Relaxed structures: SrSnO3

Biaxial strain was applied to SrSnO3 in the (001) plane. Positive strain is tensile. Indices refer to the conventional cell of the ordered crystal (P4/mbm). The atoms and the rest of the lattice relaxed, so that the only stress is the imposed one.

SrSnO3 (P4/mbm), -0.8% biaxial strain in the (001) plane, relaxed in PBE (VASP):
{"group": "P4/mbm", "cell": {"a": 5.699, "c": 4.204}, "sites": [["O", "2a", 0, 0, 0], ["O", "4h", 0.1933, 0.6933, 0.5], ["Sn", "2b", 0, 0, 0.5], ["Sr", "2d", 0, 0.5, 0]]}

SrSnO3 (P4/mbm), +0.8% biaxial strain in the (001) plane, relaxed in PBE (VASP):
{"group": "P4/mbm", "cell": {"a": 5.791, "c": 4.158}, "sites": [["O", "2a", 0, 0, 0], ["O", "4h", 0.1977, 0.6977, 0.5], ["Sn", "2b", 0, 0, 0.5], ["Sr", "2d", 0, 0.5, 0]]}

SrSnO3 (P4/mbm), +1.6% biaxial strain in the (001) plane, relaxed in PBE (VASP):
{"group": "P4/mbm", "cell": {"a": 5.837, "c": 4.137}, "sites": [["O", "2a", 0, 0, 0], ["O", "4h", 0.1996, 0.6996, 0.5], ["Sn", "2b", 0, 0, 0.5], ["Sr", "2d", 0, 0.5, 0]]}

SrSnO3 (P4/mbm), +1.6% biaxial strain in the (001) plane, other dimensions held, relaxed in PBE (VASP):
{"group": "P4/mbm", "cell": {"a": 5.837, "c": 4.181}, "sites": [["O", "2a", 0, 0, 0], ["O", "4h", 0.1985, 0.6985, 0.5], ["Sn", "2b", 0, 0, 0.5], ["Sr", "2d", 0, 0.5, 0]]}
